Relaxed structures: Sb2S3

A uniaxial stress strained a sheet of Sb2S3 in its plane, at right angles to a shortest lattice vector. Positive strain is tensile. The atoms and the rest of the lattice relaxed, so that the only stress is the imposed one.

A sheet of Sb2S3, -2% uniaxial strain in its plane, at right angles to a shortest lattice vector, relaxed in PBEsol (GPAW):
10
Lattice="10.4921 0 0 0 3.8092 0 0 0 17.7193" pbc="T T F"
S 8.506 2.857 6.316
Sb 10.113 0.952 7.137
S 5.647 0.952 7.255
S 1.412 2.857 8.377
Sb 6.915 2.857 8.368
S 9.08 0.952 9.342
Sb 3.577 0.952 9.351
S 4.846 2.857 10.465
Sb 0.379 2.857 10.582
S 1.986 0.952 11.404

A sheet of Sb2S3, +2% uniaxial strain in its plane, at right angles to a shortest lattice vector, relaxed in PBEsol (GPAW):
10
Lattice="10.9204 0 0 0 3.7893 0 0 0 17.7193" pbc="T T F"
S 8.811 2.842 6.427
Sb 10.474 0.947 7.173
S 5.985 0.947 7.32
S 1.405 2.842 8.317
Sb 7.224 2.842 8.454
Sb 3.696 0.947 9.265
S 9.516 0.947 9.403
S 4.936 2.842 10.399
Sb 0.446 2.842 10.546
S 2.109 0.947 11.293

A sheet of Sb2S3, +2% uniaxial strain in its plane, at right angles to a shortest lattice vector, other dimensions held, relaxed in PBEsol (GPAW):
10
Lattice="10.9204 0 0 0 3.8 0 0 0 17.7193" pbc="T T F"
S 8.812 2.85 6.432
Sb 10.472 0.95 7.176
S 5.991 0.95 7.326
S 1.404 2.85 8.314
Sb 7.226 2.85 8.46
Sb 3.695 0.95 9.26
S 9.516 0.95 9.406
S 4.93 2.85 10.393
Sb 0.448 2.85 10.543
S 2.108 0.95 11.288
